Relaxed structures: BaTiO3

In BaTiO3, one Ti atom in 6 (site 2 of 2) was replaced by Fe, Ni or In. All runs used one cell of 30 atoms, in which the atoms and the lattice relaxed.

Fe substituting for Ti (site 2 of 2) in BaTiO3 (P63/mmc), 1 in 6, spin-polarized, relaxed in PBE:
{"group": "P-3m1", "cell": {"a": 5.754, "c": 14.009}, "sites": [["Ba", "2c", 0, 0, 0.2473], ["Ba", "2d", "1/3", "2/3", 0.0945], ["Ba", "2d", "1/3", "2/3", 0.4022], ["Fe", "1a", 0, 0, 0], ["O", "6i", 0.035, 0.5175, 0.7507], ["O", "6i", 0.165, 0.33, 0.9198], ["O", "6i", 0.1653, 0.3306, 0.5809], ["Ti", "1b", 0, 0, 0.5], ["Ti", "2d", "1/3", "2/3", 0.6539], ["Ti", "2d", "1/3", "2/3", 0.8471]]}

Ni substituting for Ti (site 2 of 2) in BaTiO3 (P63/mmc), 1 in 6, relaxed in PBE:
{"group": "P-3m1", "cell": {"a": 5.737, "c": 13.951}, "sites": [["Ba", "2c", 0, 0, 0.2439], ["Ba", "2d", "1/3", "2/3", 0.0916], ["Ba", "2d", "1/3", "2/3", 0.4014], ["Ni", "1a", 0, 0, 0], ["O", "6i", 0.0358, 0.5179, 0.7521], ["O", "6i", 0.1636, 0.3272, 0.9213], ["O", "6i", 0.1654, 0.3309, 0.5812], ["Ti", "1b", 0, 0, 0.5], ["Ti", "2d", "1/3", "2/3", 0.6542], ["Ti", "2d", "1/3", "2/3", 0.8487]]}

In substituting for Ti (site 2 of 2) in BaTiO3 (P63/mmc), 1 in 6, spin-polarized, relaxed in PBE:
{"group": "P-3m1", "cell": {"a": 5.823, "c": 14.298}, "sites": [["Ba", "2c", 0, 0, 0.2541], ["Ba", "2d", "1/3", "2/3", 0.1042], ["Ba", "2d", "1/3", "2/3", 0.4066], ["In", "1a", 0, 0, 0], ["O", "6i", 0.0355, 0.5177, 0.7427], ["O", "6i", 0.1649, 0.3298, 0.5786], ["O", "6i", 0.1717, 0.3433, 0.9097], ["Ti", "1b", 0, 0, 0.5], ["Ti", "2d", "1/3", "2/3", 0.6528], ["Ti", "2d", "1/3", "2/3", 0.8466]]}
